Relaxed structures: BaWN3

In BaWN3, every N atom was replaced by P or As. Each began in the structure of BaWN3, and the atoms and the lattice relaxed within its symmetry.

BaWN3 (C2/m), relaxed in r2SCAN (VASP):
{"group": "C2/m", "cell": {"a": 13.867, "b": 3.904, "c": 6.498, "beta": 105.54}, "sites": [["Ba", "4i", 0.1028, 0, 0.3119], ["N", "4i", 0.0344, 0.5, 0.9464], ["N", "4i", 0.143, 0.5, 0.5971], ["N", "4i", 0.1902, 0, 0.9789], ["W", "4i", 0.1603, 0.5, 0.88]]}

BaWN3 (C2/m), relaxed in PBEsol (VASP):
{"group": "C2/m", "cell": {"a": 13.855, "b": 3.875, "c": 6.423, "beta": 105.59}, "sites": [["Ba", "4i", 0.1038, 0, 0.3107], ["N", "4i", 0.0348, 0.5, 0.9483], ["N", "4i", 0.1432, 0.5, 0.5917], ["N", "4i", 0.1903, 0, 0.9789], ["W", "4i", 0.1602, 0.5, 0.8786]]}

BaWP3 (C2/m), unstable to distortion according to a learned potential, relaxed in PBEsol (VASP):
{"group": "C2/m", "cell": {"a": 16.615, "b": 4.195, "c": 7.106, "beta": 96.61}, "sites": [["Ba", "4i", 0.1126, 0, 0.2274], ["P", "4i", 0.0327, 0.5, 0.8745], ["P", "4i", 0.2142, 0.5, 0.5284], ["P", "4i", 0.2333, 0, 0.8932], ["W", "4i", 0.1685, 0.5, 0.8266]]}

BaWAs3 (C2/m), relaxed in PBEsol (VASP):
{"group": "C2/m", "cell": {"a": 16.993, "b": 4.522, "c": 7.365, "beta": 99.03}, "sites": [["As", "4i", 0.0302, 0.5, 0.8515], ["As", "4i", 0.2081, 0.5, 0.5266], ["As", "4i", 0.2299, 0, 0.8781], ["Ba", "4i", 0.1133, 0, 0.2124], ["W", "4i", 0.1682, 0.5, 0.8263]]}
